Relaxed structures: TlBC4N4

In TlBC4N4, one C atom in 16 was replaced by Si, P or Ge. All runs used one cell of 40 atoms, in which the atoms and the lattice relaxed.

TlBC4N4 (C2/c), relaxed in r2SCAN:
{"group": "C2/c", "cell": {"a": 9.943, "b": 14.376, "c": 7.031, "beta": 134.99}, "sites": [["B", "4e", 0, 0.375, 0.25], ["C", "8f", 0.1102, 0.3126, 0.5099], ["C", "8f", 0.1497, 0.4374, 0.2895], ["N", "8f", 0.193, 0.2692, 0.7031], ["N", "8f", 0.2397, 0.0192, 0.6826], ["Tl", "4e", 0, 0.125, 0.75]]}

Si substituting for C in TlBC4N4 (C2/c), 1 in 16, relaxed in r2SCAN:
40
Lattice="-3.3175 3.6073 7.2233 3.6805 -3.4978 7.3402 7.0835 7.1842 0.2206" pbc="T T T"
N 1.554 1.38 2.157
N 5.428 5.842 2.172
C 2.314 0.682 2.685
C 4.705 6.414 2.867
B 3.698 7.18 3.823
Tl 6.804 3.34 4.058
C 2.675 -1.23 4.417
C 2.924 6.091 4.68
C 4.527 8.199 4.717
Si 3.905 1.326 4.897
N 2.206 -1.987 5.155
N 2.354 5.257 5.24
N 5.158 8.961 5.312
N 5 2.305 5.492
N 2.223 1.389 5.751
N 5.975 5.519 5.976
C 1.367 0.914 6.364
C 6.62 6.254 6.588
B 0.338 0.089 7.268
Tl 4.061 3.81 7.361
B 7.156 0.106 7.474
C -0.695 1.025 8
C 1.283 -0.682 8.276
C 1.11 6.402 8.332
C 6.122 0.923 8.354
N 5.583 8.855 8.73
N 2.027 -1.226 8.972
N 5.384 1.519 9.013
N 1.79 5.834 9.072
N 2.099 2.313 9.441
N 5.619 5.113 9.629
C 1.237 2.868 9.976
C 6.346 4.501 10.284
B 0.033 3.48 10.759
Tl 3.637 0.301 10.885
N 2.452 1.998 13.069
N 5.349 5.482 13.256
C 3.045 2.72 13.748
C 4.701 4.731 13.847
Tl 7.417 7.192 14.705

Si substituting for C in TlBC4N4 (C2/c), 1 in 16, relaxed in PBEsol (doubtful: it relaxed to a cell whose proportions differ from the given one's by over 8%):
40
Lattice="-3.3461 3.6505 7.2259 3.6751 -3.4875 7.2997 7.0467 7.1598 0.2309" pbc="T T T"
B 3.459 3.571 0.171
N 1.503 1.337 2.111
N 5.41 5.927 2.134
C 2.285 0.659 2.646
C 4.671 6.472 2.845
B 3.657 7.196 3.82
Tl 6.787 3.282 4.113
C 2.679 -1.218 4.405
C 2.931 6.08 4.678
C 4.464 8.228 4.71
Si 3.89 1.331 4.832
N 2.217 -1.974 5.16
N 2.395 5.22 5.248
N 5.081 9.008 5.311
N 4.991 2.276 5.498
N 2.206 1.403 5.678
N 5.948 5.46 6.004
C 1.349 0.928 6.305
C 6.583 6.238 6.586
B 0.322 0.134 7.22
Tl 4.05 3.779 7.317
Tl 3.701 10.688 7.342
C -0.714 1.089 7.916
C 1.25 -0.594 8.266
C 6.065 0.901 8.302
C 1.033 6.45 8.427
N 5.523 8.914 8.646
N 5.3 1.495 8.943
N 1.983 -1.106 9.007
N 1.683 5.911 9.224
N 2.086 2.359 9.444
N 5.487 5.091 9.634
C 1.2 2.915 9.955
C 6.26 4.5 10.27
B -0.014 3.518 10.719
Tl 3.569 0.362 10.824
N 2.483 1.983 13.034
N 5.312 5.503 13.26
C 3.043 2.721 13.736
C 4.663 4.746 13.859

P substituting for C in TlBC4N4 (C2/c), 1 in 16, spin-polarized, relaxed in r2SCAN:
40
Lattice="-3.5075 3.5259 7.2102 3.5397 -3.5041 7.2156 7.1997 7.1839 0.0255" pbc="T T T"
Tl 7.202 7.17 0.041
N 1.74 1.454 2.139
N 5.48 5.838 2.067
C 2.443 0.754 2.735
C 4.716 6.398 2.727
Tl 7.106 3.612 3.613
B 3.667 7.156 3.643
C 2.627 -1.249 4.394
C 2.897 6.092 4.531
C 4.433 8.221 4.534
N 5.019 2.208 4.605
N 2.101 -2.001 5.099
P 4.166 1.066 5.134
N 2.318 5.304 5.147
N 5.006 9.014 5.148
N 1.389 1.772 5.611
N 5.845 5.331 5.754
C 0.792 1.025 6.259
C 6.435 6.116 6.362
B 0.122 7.104 7.236
B 7.213 7.194 7.221
Tl 3.666 3.756 7.361
C 1.078 -0.718 8.119
C 1.213 6.329 8.078
C 6.167 8.017 8.078
C 6.143 0.85 8.168
N 2.042 5.749 8.634
N 5.391 8.644 8.659
N 1.876 -1.252 8.76
N 5.378 1.444 8.798
N 5.389 4.982 9.297
N 1.998 2.354 9.421
C 1.09 2.792 9.99
C 6.155 4.417 9.95
Tl 3.635 0.082 10.786
B -0.13 3.355 10.772
N 4.973 5.437 12.899
N 2.256 1.78 12.956
C 4.406 4.657 13.534
C 2.859 2.548 13.574

P substituting for C in TlBC4N4 (C2/c), 1 in 16, spin-polarized, relaxed in PBEsol (doubtful: it relaxed to a cell whose proportions differ from the given one's by over 8%):
40
Lattice="-3.4515 3.5167 7.1396 3.5155 -3.4791 7.1529 7.1426 7.1739 0.0491" pbc="T T T"
N 5.467 5.859 2.03
N 1.702 1.468 2.116
C 2.414 0.764 2.713
C 4.7 6.41 2.707
Tl 6.99 3.577 3.643
B 3.652 7.148 3.632
C 2.601 -1.253 4.349
C 2.898 6.07 4.51
C 4.41 8.209 4.527
N 4.988 2.219 4.71
N 2.076 -2.028 5.042
P 4.081 1.065 5.13
N 2.328 5.263 5.121
N 4.982 9.005 5.15
N 1.509 1.698 5.527
N 5.815 5.311 5.733
C 0.853 0.995 6.181
C 6.409 6.109 6.333
B 0.042 0.022 7.127
Tl -3.423 3.5 7.149
B 0.128 7.094 7.15
Tl 3.684 3.777 7.306
C 1.218 6.325 7.992
C 6.142 8.042 8.006
C 1.094 -0.687 8.071
C 6.074 0.866 8.093
N 2.051 5.75 8.562
N 5.363 8.684 8.58
N 1.9 -1.2 8.732
N 5.308 1.455 8.74
N 5.335 4.985 9.225
N 2.056 2.374 9.362
C 1.133 2.815 9.918
C 6.11 4.426 9.886
Tl 3.632 0.11 10.66
B -0.107 3.356 10.676
N 4.948 5.453 12.744
N 2.24 1.782 12.815
C 2.84 2.565 13.431
C 4.381 4.669 13.388

P substituting for C in TlBC4N4 (C2/c), 1 in 16, spin-polarized, relaxed in HSE06:
40
Lattice="-3.59 3.6095 7.5154 3.633 -3.6079 7.5359 7.3934 7.3894 0.0212" pbc="T T T"
N 5.633 6.189 2.205
N 1.721 1.343 2.34
C 2.479 0.702 2.925
C 4.839 6.673 2.881
Tl 0.132 3.636 3.71
Tl 7.279 3.72 3.806
B 3.747 7.342 3.813
C 2.83 -1.285 4.572
N 5.121 2.216 4.575
C 3.053 6.227 4.699
C 4.441 8.432 4.73
N 2.362 -2.095 5.244
P 4.252 1.156 5.235
N 2.538 5.413 5.327
N 4.948 9.233 5.379
N 1.302 1.739 5.829
N 6.18 5.389 6.139
C 0.755 1.003 6.522
C 6.707 6.233 6.716
B 0.025 0 7.509
Tl -3.551 3.574 7.55
B 0.136 7.294 7.521
Tl 3.749 3.894 7.764
C 1.305 6.577 8.308
C 6.33 8.196 8.347
C 1.11 -0.625 8.479
C 6.323 0.764 8.522
N 2.183 6.045 8.824
N 5.529 8.804 8.906
N 1.917 -1.075 9.163
N 5.543 1.277 9.194
N 2.047 2.608 9.835
N 5.477 4.948 9.807
C 1.134 2.975 10.433
C 6.279 4.439 10.453
B -0.092 3.466 11.262
N 4.88 5.611 13.467
N 2.43 1.818 13.573
C 4.406 4.797 14.125
C 3.001 2.606 14.187

Ge substituting for C in TlBC4N4 (C2/c), 1 in 16, relaxed in HSE06:
40
Lattice="-3.5278 4.0386 7.6058 3.8773 -3.4923 7.5103 7.3355 7.4607 0.4369" pbc="T T T"
B 3.561 3.65 0.311
N 1.58 1.028 2.187
N 5.517 6.356 2.597
C 2.418 0.529 2.797
C 4.768 6.934 3.25
Ge 4.579 1.617 4.451
Tl 7.373 3.843 4.497
C 3.077 -0.972 4.821
C 4.495 8.818 5.002
C 3.098 6.632 5.172
N 5.414 2.627 5.468
N 5.052 9.64 5.583
N 2.709 -1.67 5.659
N 1.793 1.961 5.767
N 2.639 5.839 5.868
C 1.166 1.288 6.459
N 6.47 5.779 6.48
C 6.987 6.633 7.049
B 0.342 0.34 7.431
Tl 4.241 3.807 7.401
Tl 3.832 11.239 8.049
C 1.343 -0.283 8.487
C 6.253 0.896 8.568
C 6.548 8.628 8.606
N 5.41 1.428 9.14
C 0.857 6.94 9.054
N 5.71 9.22 9.123
N 2.082 -0.724 9.248
N 2.033 2.697 9.913
N 1.374 6.414 9.935
N 5.61 5.339 10.217
C 1.17 3.242 10.443
C 6.459 4.862 10.829
Tl 3.639 0.483 11.328
B 0.051 3.97 11.259
B 7.61 4.202 11.693
N 2.873 2.404 13.647
N 5.433 6.085 14.178
C 3.325 3.151 14.395
C 4.81 5.272 14.7
